Relaxed structures: ZrSnSSe3

In ZrSnSSe3 at 1.5 GPa, every Zr atom was replaced by Ti, Mo or Hf. Each began in the structure of ZrSnSSe3, and the atoms and the lattice relaxed at 1.5 GPa within its symmetry.

ZrSnSSe3 (P3m1), at 1.5 GPa, relaxed in r2SCAN+rVV10 (our DFT code):
{"group": "P3m1", "cell": {"a": 3.751, "c": 11.914}, "sites": [["S", "1a", 0, 0, 0.3765], ["Se", "1a", 0, 0, 0.8683], ["Se", "1c", "2/3", "1/3", 0.1354], ["Se", "1c", "2/3", "1/3", 0.6262], ["Sn", "1b", "1/3", "2/3", 0.0019], ["Zr", "1b", "1/3", "2/3", 0.4917]]}

ZrSnSSe3 (P3m1), at 1.5 GPa, relaxed in optB88-vdW (VASP):
{"group": "P3m1", "cell": {"a": 3.778, "c": 11.913}, "sites": [["S", "1a", 0, 0, 0.3762], ["Se", "1a", 0, 0, 0.8652], ["Se", "1c", "2/3", "1/3", 0.1382], ["Se", "1c", "2/3", "1/3", 0.6274], ["Sn", "1b", "1/3", "2/3", 0.0018], ["Zr", "1b", "1/3", "2/3", 0.4913]]}

TiSnSSe3 (P3m1), at 1.5 GPa, relaxed in r2SCAN+rVV10 (our DFT code):
{"group": "P3m1", "cell": {"a": 3.647, "c": 11.799}, "sites": [["S", "1a", 0, 0, 0.384], ["Se", "1a", 0, 0, 0.8648], ["Se", "1c", "2/3", "1/3", 0.1404], ["Se", "1c", "2/3", "1/3", 0.6185], ["Sn", "1b", "1/3", "2/3", 0.0026], ["Ti", "1b", "1/3", "2/3", 0.4897]]}

TiSnSSe3 (P3m1), at 1.5 GPa, relaxed in rVV10 (our DFT code):
{"group": "P3m1", "cell": {"a": 3.708, "c": 11.725}, "sites": [["S", "1a", 0, 0, 0.3835], ["Se", "1a", 0, 0, 0.8597], ["Se", "1c", "2/3", "1/3", 0.1445], ["Se", "1c", "2/3", "1/3", 0.621], ["Sn", "1b", "1/3", "2/3", 0.0022], ["Ti", "1b", "1/3", "2/3", 0.489]]}

TiSnSSe3 (P3m1), at 1.5 GPa, relaxed in optB88-vdW (VASP):
{"group": "P3m1", "cell": {"a": 3.678, "c": 11.749}, "sites": [["S", "1a", 0, 0, 0.3836], ["Se", "1a", 0, 0, 0.8607], ["Se", "1c", "2/3", "1/3", 0.1436], ["Se", "1c", "2/3", "1/3", 0.6204], ["Sn", "1b", "1/3", "2/3", 0.0023], ["Ti", "1b", "1/3", "2/3", 0.4894]]}

MoSnSSe3 (P3m1), at 1.5 GPa, relaxed in r2SCAN+rVV10 (our DFT code):
{"group": "P3m1", "cell": {"a": 3.572, "c": 11.835}, "sites": [["Mo", "1b", "1/3", "2/3", 0.4897], ["S", "1a", 0, 0, 0.3767], ["Se", "1a", 0, 0, 0.864], ["Se", "1c", "2/3", "1/3", 0.1433], ["Se", "1c", "2/3", "1/3", 0.6224], ["Sn", "1b", "1/3", "2/3", 0.004]]}

MoSnSSe3 (P3m1), at 1.5 GPa, relaxed in rVV10 (our DFT code):
{"group": "P3m1", "cell": {"a": 3.64, "c": 11.802}, "sites": [["Mo", "1b", "1/3", "2/3", 0.4894], ["S", "1a", 0, 0, 0.376], ["Se", "1a", 0, 0, 0.8596], ["Se", "1c", "2/3", "1/3", 0.1466], ["Se", "1c", "2/3", "1/3", 0.6247], ["Sn", "1b", "1/3", "2/3", 0.0037]]}

MoSnSSe3 (P3m1), at 1.5 GPa, relaxed in optB88-vdW (VASP):
{"group": "P3m1", "cell": {"a": 3.607, "c": 11.815}, "sites": [["Mo", "1b", "1/3", "2/3", 0.4896], ["S", "1a", 0, 0, 0.3762], ["Se", "1a", 0, 0, 0.8604], ["Se", "1c", "2/3", "1/3", 0.146], ["Se", "1c", "2/3", "1/3", 0.6241], ["Sn", "1b", "1/3", "2/3", 0.0037]]}

HfSnSSe3 (P3m1), at 1.5 GPa, relaxed in r2SCAN+rVV10 (our DFT code):
{"group": "P3m1", "cell": {"a": 3.731, "c": 11.962}, "sites": [["Hf", "1b", "1/3", "2/3", 0.4918], ["S", "1a", 0, 0, 0.378], ["Se", "1a", 0, 0, 0.8685], ["Se", "1c", "2/3", "1/3", 0.1355], ["Se", "1c", "2/3", "1/3", 0.6242], ["Sn", "1b", "1/3", "2/3", 0.002]]}

HfSnSSe3 (P3m1), at 1.5 GPa, relaxed in rVV10 (our DFT code):
{"group": "P3m1", "cell": {"a": 3.791, "c": 11.937}, "sites": [["Hf", "1b", "1/3", "2/3", 0.4912], ["S", "1a", 0, 0, 0.3772], ["Se", "1a", 0, 0, 0.8645], ["Se", "1c", "2/3", "1/3", 0.1392], ["Se", "1c", "2/3", "1/3", 0.626], ["Sn", "1b", "1/3", "2/3", 0.0019]]}

HfSnSSe3 (P3m1), at 1.5 GPa, relaxed in optB88-vdW (VASP):
{"group": "P3m1", "cell": {"a": 3.758, "c": 11.965}, "sites": [["Hf", "1b", "1/3", "2/3", 0.4914], ["S", "1a", 0, 0, 0.3779], ["Se", "1a", 0, 0, 0.8655], ["Se", "1c", "2/3", "1/3", 0.1383], ["Se", "1c", "2/3", "1/3", 0.625], ["Sn", "1b", "1/3", "2/3", 0.0019]]}
